Relaxed structures: Sr2HfMnO6

Biaxial strain was applied to Sr2HfMnO6 in the (001) plane. Positive strain is tensile. The atoms and the rest of the lattice relaxed, so that the only stress is the imposed one.

Sr2HfMnO6 (P4/mmm), -2.4% biaxial strain in the (001) plane, spin-polarized, not the ground state, relaxed in PBEsol (VASP):
{"group": "P4/mmm", "cell": {"a": 3.893, "c": 7.888}, "sites": [["Hf", "1b", 0, 0, 0.5], ["Mn", "1a", 0, 0, 0], ["O", "2e", 0, 0.5, 0.5], ["O", "2f", 0, 0.5, 0], ["O", "2g", 0, 0, 0.2353], ["Sr", "2h", 0.5, 0.5, 0.233]]}

Sr2HfMnO6 (P4/mmm), -1.2% biaxial strain in the (001) plane, spin-polarized, not the ground state, relaxed in PBEsol (VASP):
{"group": "P4/mmm", "cell": {"a": 3.94, "c": 7.84}, "sites": [["Hf", "1b", 0, 0, 0.5], ["Mn", "1a", 0, 0, 0], ["O", "2e", 0, 0.5, 0.5], ["O", "2f", 0, 0.5, 0], ["O", "2g", 0, 0, 0.2353], ["Sr", "2h", 0.5, 0.5, 0.233]]}

Sr2HfMnO6 (P4/mmm), +1.2% biaxial strain in the (001) plane, spin-polarized, not the ground state, relaxed in PBEsol (VASP):
{"group": "P4/mmm", "cell": {"a": 4.036, "c": 7.754}, "sites": [["Hf", "1b", 0, 0, 0.5], ["Mn", "1a", 0, 0, 0], ["O", "2e", 0, 0.5, 0.5], ["O", "2f", 0, 0.5, 0], ["O", "2g", 0, 0, 0.2353], ["Sr", "2h", 0.5, 0.5, 0.2327]]}

Sr2HfMnO6 (P4/mmm), +2.4% biaxial strain in the (001) plane, spin-polarized, not the ground state, relaxed in PBEsol (VASP):
{"group": "P4/mmm", "cell": {"a": 4.084, "c": 7.716}, "sites": [["Hf", "1b", 0, 0, 0.5], ["Mn", "1a", 0, 0, 0], ["O", "2e", 0, 0.5, 0.5], ["O", "2f", 0, 0.5, 0], ["O", "2g", 0, 0, 0.2354], ["Sr", "2h", 0.5, 0.5, 0.2323]]}

Sr2HfMnO6 (P4/mmm), +2.4% biaxial strain in the (001) plane, other dimensions held, spin-polarized, not the ground state, relaxed in PBEsol (VASP):
{"group": "P4/mmm", "cell": {"a": 4.084, "c": 7.795}, "sites": [["Hf", "1b", 0, 0, 0.5], ["Mn", "1a", 0, 0, 0], ["O", "2e", 0, 0.5, 0.5], ["O", "2f", 0, 0.5, 0], ["O", "2g", 0, 0, 0.2353], ["Sr", "2h", 0.5, 0.5, 0.2316]]}
